Relaxed structures: Ti2V2C3

Hydrostatic pressure was applied to Ti2V2C3. The atoms and the lattice relaxed at each pressure.

Ti2V2C3 (R3m), relaxed in MS0 (VASP):
{"group": "R3m", "cell": {"a": 3.011, "c": 28.413}, "sites": [["C", "3a", 0, 0, 0.0067], ["C", "3a", 0, 0, 0.4982], ["C", "3a", 0, 0, 0.914], ["Ti", "3a", 0, 0, 0.6236], ["Ti", "3a", 0, 0, 0.7917], ["V", "3a", 0, 0, 0.2072], ["V", "3a", 0, 0, 0.3737]]}

Ti2V2C3 (R3m), relaxed in WC (SIESTA):
{"group": "R3m", "cell": {"a": 2.997, "c": 28.266}, "sites": [["C", "3a", 0, 0, 0.0858], ["C", "3a", 0, 0, 0.5021], ["C", "3a", 0, 0, 0.9936], ["Ti", "3a", 0, 0, 0.2082], ["Ti", "3a", 0, 0, 0.3762], ["V", "3a", 0, 0, 0.6265], ["V", "3a", 0, 0, 0.7926]]}

Ti2V2C3 (R3m), at 3 GPa, relaxed in r2SCAN (VASP):
{"group": "R3m", "cell": {"a": 2.996, "c": 28.354}, "sites": [["C", "3a", 0, 0, 0.0859], ["C", "3a", 0, 0, 0.502], ["C", "3a", 0, 0, 0.9932], ["Ti", "3a", 0, 0, 0.2083], ["Ti", "3a", 0, 0, 0.3764], ["V", "3a", 0, 0, 0.6265], ["V", "3a", 0, 0, 0.7927]]}

Ti2V2C3 (R3m), at 3 GPa, relaxed in PBEsol (Quantum ESPRESSO):
{"group": "R3m", "cell": {"a": 2.973, "c": 28.056}, "sites": [["C", "3a", 0, 0, 0.0064], ["C", "3a", 0, 0, 0.498], ["C", "3a", 0, 0, 0.9142], ["Ti", "3a", 0, 0, 0.6239], ["Ti", "3a", 0, 0, 0.7916], ["V", "3a", 0, 0, 0.2073], ["V", "3a", 0, 0, 0.3736]]}

Ti2V2C3 (R3m), at 3 GPa, relaxed in MS0 (VASP):
{"group": "R3m", "cell": {"a": 2.997, "c": 28.283}, "sites": [["C", "3a", 0, 0, 0.086], ["C", "3a", 0, 0, 0.502], ["C", "3a", 0, 0, 0.9932], ["Ti", "3a", 0, 0, 0.2088], ["Ti", "3a", 0, 0, 0.3762], ["V", "3a", 0, 0, 0.6258], ["V", "3a", 0, 0, 0.7929]]}

Ti2V2C3 (R3m), at 3 GPa, relaxed in WC (SIESTA):
{"group": "R3m", "cell": {"a": 2.984, "c": 28.143}, "sites": [["C", "3a", 0, 0, 0.0858], ["C", "3a", 0, 0, 0.5022], ["C", "3a", 0, 0, 0.9935], ["Ti", "3a", 0, 0, 0.2085], ["Ti", "3a", 0, 0, 0.3761], ["V", "3a", 0, 0, 0.6262], ["V", "3a", 0, 0, 0.7927]]}

Ti2V2C3 (R3m), at 6 GPa, relaxed in r2SCAN (VASP):
{"group": "R3m", "cell": {"a": 2.983, "c": 28.234}, "sites": [["C", "3a", 0, 0, 0.0859], ["C", "3a", 0, 0, 0.5021], ["C", "3a", 0, 0, 0.9931], ["Ti", "3a", 0, 0, 0.2087], ["Ti", "3a", 0, 0, 0.3762], ["V", "3a", 0, 0, 0.6261], ["V", "3a", 0, 0, 0.7928]]}

Ti2V2C3 (R3m), at 6 GPa, relaxed in PBEsol (Quantum ESPRESSO):
{"group": "R3m", "cell": {"a": 2.96, "c": 27.939}, "sites": [["C", "3a", 0, 0, 0.0858], ["C", "3a", 0, 0, 0.5021], ["C", "3a", 0, 0, 0.9936], ["Ti", "3a", 0, 0, 0.2087], ["Ti", "3a", 0, 0, 0.376], ["V", "3a", 0, 0, 0.626], ["V", "3a", 0, 0, 0.7928]]}

Ti2V2C3 (R3m), at 6 GPa, relaxed in MS0 (VASP):
{"group": "R3m", "cell": {"a": 2.984, "c": 28.169}, "sites": [["C", "3a", 0, 0, 0.0068], ["C", "3a", 0, 0, 0.4979], ["C", "3a", 0, 0, 0.914], ["Ti", "3a", 0, 0, 0.6239], ["Ti", "3a", 0, 0, 0.7909], ["V", "3a", 0, 0, 0.207], ["V", "3a", 0, 0, 0.3745]]}

Ti2V2C3 (R3m), at 6 GPa, relaxed in WC (SIESTA):
{"group": "R3m", "cell": {"a": 2.972, "c": 28.023}, "sites": [["C", "3a", 0, 0, 0.0858], ["C", "3a", 0, 0, 0.5023], ["C", "3a", 0, 0, 0.9935], ["Ti", "3a", 0, 0, 0.2089], ["Ti", "3a", 0, 0, 0.3759], ["V", "3a", 0, 0, 0.6258], ["V", "3a", 0, 0, 0.7928]]}

Ti2V2C3 (R3m), at 12 GPa, relaxed in r2SCAN (VASP):
{"group": "R3m", "cell": {"a": 2.96, "c": 28.02}, "sites": [["C", "3a", 0, 0, 0.086], ["C", "3a", 0, 0, 0.5023], ["C", "3a", 0, 0, 0.9931], ["Ti", "3a", 0, 0, 0.2092], ["Ti", "3a", 0, 0, 0.376], ["V", "3a", 0, 0, 0.6256], ["V", "3a", 0, 0, 0.793]]}

Ti2V2C3 (R3m), at 12 GPa, relaxed in PBEsol (Quantum ESPRESSO):
{"group": "R3m", "cell": {"a": 2.938, "c": 27.727}, "sites": [["C", "3a", 0, 0, 0.0066], ["C", "3a", 0, 0, 0.4977], ["C", "3a", 0, 0, 0.9142], ["Ti", "3a", 0, 0, 0.6243], ["Ti", "3a", 0, 0, 0.7907], ["V", "3a", 0, 0, 0.207], ["V", "3a", 0, 0, 0.3746]]}

Ti2V2C3 (R3m), at 12 GPa, relaxed in MS0 (VASP):
{"group": "R3m", "cell": {"a": 2.96, "c": 27.969}, "sites": [["C", "3a", 0, 0, 0.086], ["C", "3a", 0, 0, 0.5022], ["C", "3a", 0, 0, 0.9932], ["Ti", "3a", 0, 0, 0.2096], ["Ti", "3a", 0, 0, 0.3758], ["V", "3a", 0, 0, 0.625], ["V", "3a", 0, 0, 0.7931]]}

Ti2V2C3 (R3m), at 12 GPa, relaxed in WC (SIESTA):
{"group": "R3m", "cell": {"a": 2.949, "c": 27.811}, "sites": [["C", "3a", 0, 0, 0.0858], ["C", "3a", 0, 0, 0.5025], ["C", "3a", 0, 0, 0.9934], ["Ti", "3a", 0, 0, 0.2094], ["Ti", "3a", 0, 0, 0.3757], ["V", "3a", 0, 0, 0.6253], ["V", "3a", 0, 0, 0.793]]}
